Monoclinic Bi4FeAl7O18 from first principles

The starting structure is that of Bi4CrAl7O18 (P2), with Cr replaced by Fe.

Method
VASP relaxed the atoms and the lattice in PBE+U, with PBE PAW potentials (O, Al, Fe_pv, Bi), a 520 eV cutoff, Gaussian smearing of 0.05 eV, U = 5.3 eV on Fe d and 3×4×3 k-points along the computed cell's own vectors. r2SCAN was run once at that geometry, with no U, from the same starting spins. The spins are collinear and spin–orbit coupling is left out, so no moment has an orbital part. An atom's moment is the part within a sphere round it, so the atoms' moments needn't add up to the cell's. In a test, such moments on V to Ni lay typically 0.2 to 0.4 μB from measured ordered moments.

Computing times, on virtual CPUs of a shared server
Method | k-points | Work | Runs | Total CPU time
PBE+U (VASP) | 3×4×3 | 1 cell of 30 atoms, relaxed | 2 | 51 min
r2SCAN (VASP) | 3×4×3 | 1 cell of 30 atoms, fixed geometry | 1 | 59 min
A total includes any relaxation, mostly from another method's geometry, and further runs for band edges, spin states, other properties or references, whose cells and meshes can differ.

The PBE+U formation energy is against the pure elements, each relaxed by the same method but with no U on Fe. It includes the fitted corrections of Wang et al. (2021) that the Materials Project uses: −0.687 eV for each O and −2.256 eV for each Fe. In a test on known compounds, such values lay typically 0.05 eV per atom from measured enthalpies, and over 0.18 in one case of ten. It doesn't show whether the crystal is stable against other compounds.

Structure
The crystal is monoclinic (P2). Its 30-atom cell in JSON:
{"lattice_angstrom": [[7.8162, 0.0, -0.0002], [0.0, 5.8227, 0.0], [-0.0184, 0.0, 8.2996]], "species": ["O", "O", "O", "O", "O", "O", "O", "O", "O", "O", "O", "O", "O", "O", "O", "O", "O", "O", "Al", "Al", "Al", "Al", "Al", "Al", "Al", "Fe", "Bi", "Bi", "Bi", "Bi"], "fractional": [[0.3749, 0.2503, 0.7201], [0.6251, 0.2503, 0.2799], [0.8826, 0.7467, 0.7916], [0.1174, 0.7467, 0.2084], [0.6253, 0.7469, 0.2924], [0.3747, 0.7469, 0.7076], [0.123, 0.2513, 0.2079], [0.877, 0.2513, 0.7921], [0.5, 0.5222, 0.0], [0.0, 0.4922, 0.5], [0.1388, 0.4991, 0.9179], [0.8612, 0.4991, 0.0821], [0.6427, 0.5125, 0.5885], [0.3573, 0.5125, 0.4115], [0.1437, 0.9978, 0.9379], [0.8563, 0.9978, 0.0621], [0.6498, 0.9895, 0.5639], [0.3502, 0.9895, 0.4361], [0.0, 0.2607, 0.0], [0.5, 0.7406, 0.5], [0.0, 0.7366, 0.0], [0.3514, 0.5048, 0.8423], [0.6486, 0.5048, 0.1577], [0.8562, 0.4994, 0.6618], [0.1438, 0.4994, 0.3382], [0.5, 0.2631, 0.5], [0.1718, 0.0003, 0.6738], [0.8282, 0.0003, 0.3262], [0.6753, 0.9937, 0.8286], [0.3247, 0.9937, 0.1714]]}

Spin moments in μB, in the same order of atoms:
PBE+U: 0.07 0.07 0.00 0.00 0.00 0.00 0.00 0.00 0.00 0.00 0.00 0.00 0.10 0.10 0.00 0.00 0.08 0.08 0.00 0.00 0.00 0.00 0.00 0.00 0.00 4.30 0.00 0.00 0.00 0.00
r2SCAN: 0.09 0.09 0.01 0.01 0.00 0.00 0.00 0.00 0.00 0.00 0.00 0.00 0.13 0.13 0.00 0.00 0.09 0.09 0.00 0.00 0.00 0.00 0.00 0.00 0.00 4.14 0.00 0.00 0.00 0.00

Results
Net spin moment of the 30-atom cell: PBE+U gives 5.00 μB, r2SCAN gives 4.99 μB
Formation energy: PBE+U gives −2.713 eV/atom
Volume: PBE+U gives 12.59 Å³ per atom

In PBE+U the state given has parallel spins, and a gap at the computed k-points. Its spins started with sizes of 5 μB on Fe. The crystal was relaxed from a start with parallel spins. No other order was tried, so the true one is left open. The relaxation kept the symmetry of the atoms and their starting spins. Any distortions of under 0.02 Å were then averaged out.